Relaxed structures: ZnAl6SiN8

One point defect at a time was put into ZnAl6SiN8: Zn-on-N antisite (site 5 of 6); N vacancy (site 6 of 6); Al vacancy (site 1 of 4). The perfect cell has 32 atoms. Its lattice was held, and the atoms relaxed.

A neutral Zn-on-N antisite (site 5 of 6) in ZnAl6SiN8 (Pm), 32-atom cell, spin-polarized, relaxed in PBE:
32
Lattice="-5.3796 -5.0235 0 -5.3914 5.0235 0 -0.0059 5.0235 -6.2964" pbc="T T T"
Al -7.189 4.992 -6.27
N -7.028 8.153 -6.293
Zn -3.554 2.473 -6.17
N -3.572 5.511 -6.222
Al -9.927 4.757 -5.019
N -6.218 0.58 -4.767
Al -6.208 2.473 -4.765
Al -4.506 5.219 -4.685
N -6.355 5.635 -4.673
Al -6.389 7.52 -4.674
N -9.92 2.938 -4.599
N -4.549 3.354 -4.588
Al -7.112 0.14 -3.148
Zn -3.704 0.73 -3.148
Si -8.994 2.565 -3.148
N -7.224 2.915 -3.148
Si -3.675 2.868 -3.148
N -1.909 3.272 -3.148
Al -7.032 4.783 -3.148
N -3.553 5.797 -3.148
N -4.529 -2.085 -1.697
N -4.549 3.354 -1.709
Al -6.377 -2.527 -1.622
N -0.964 0.611 -1.623
Al -4.506 5.219 -1.611
N -6.218 0.58 -1.53
Al -6.208 2.473 -1.531
Al -4.536 -0.266 -1.278
N -8.952 0.488 -0.074
Zn -3.554 2.473 -0.126
N -7.016 -1.894 -0.003
Al -1.798 -0.031 -0.027

A neutral N vacancy (site 6 of 6) in ZnAl6SiN8 (Pm), 32-atom cell, spin-polarized, relaxed in PBE:
31
Lattice="-5.3796 -5.0235 0 -5.3914 5.0235 0 -0.0059 5.0235 -6.2964" pbc="T T T"
Zn -3.551 2.493 -6.254
Al -7.19 5.025 -6.291
N -9.005 5.479 -6.294
N -7.012 8.178 -6.25
Al -4.499 -0.014 -4.726
N -6.301 0.605 -4.719
Al -6.316 2.51 -4.736
Al -4.5 5.032 -4.718
N -6.311 5.656 -4.688
Al -6.234 7.568 -4.674
N -9.808 3.101 -4.564
N -4.547 3.13 -4.556
Al -7.143 -0.034 -3.148
N -3.642 0.705 -3.148
Si -8.976 2.509 -3.148
Si -3.682 2.523 -3.148
N -7.303 3.11 -3.148
Al -7.223 5.068 -3.148
N -3.574 5.723 -3.148
N -4.416 -1.922 -1.732
N -4.547 3.13 -1.74
Al -6.223 -2.479 -1.623
Al -4.499 -0.014 -1.571
N -6.301 0.605 -1.577
N -0.919 0.633 -1.608
Al -6.316 2.51 -1.561
Al -4.5 5.032 -1.578
N -7 -1.869 -0.047
Al -1.799 0.001 -0.006
N -3.614 0.455 -0.003
Zn -3.551 2.493 -0.042

A neutral Al vacancy (site 1 of 4) in ZnAl6SiN8 (Pm), 32-atom cell, spin-polarized, relaxed in PBE:
31
Lattice="-5.3796 -5.0235 0 -5.3914 5.0235 0 -0.0059 5.0235 -6.2964" pbc="T T T"
Zn -3.608 2.505 -6.288
Al -1.82 5.006 -6.262
N -8.989 5.5 -6.292
N -3.625 5.49 -6.283
N -7.151 3.21 -6.133
Al -4.484 0.004 -4.722
N -6.285 0.588 -4.701
Al -6.267 2.469 -4.7
Al -4.508 5.027 -4.709
N -6.294 5.645 -4.703
Al -6.299 7.538 -4.673
N -4.52 3.123 -4.551
N -9.883 3.124 -4.53
N -2.003 3.156 -3.295
N -3.602 0.741 -3.161
Si -8.979 2.51 -3.175
Si -3.606 2.533 -3.168
N -7.3 3.096 -3.178
Al -7.214 5.065 -3.171
Al -7.184 -0.014 -3.136
N -3.602 5.755 -3.147
N -4.481 3.117 -1.765
N -4.26 -1.83 -1.725
Al -4.491 0.037 -1.582
N -6.286 0.617 -1.601
Al -6.281 2.535 -1.603
Al -4.471 5.035 -1.573
N -6.308 5.369 -1.573
Al -7.157 0.046 -0.015
Zn -3.568 2.489 -0.039
N -7.023 3.119 -0.005
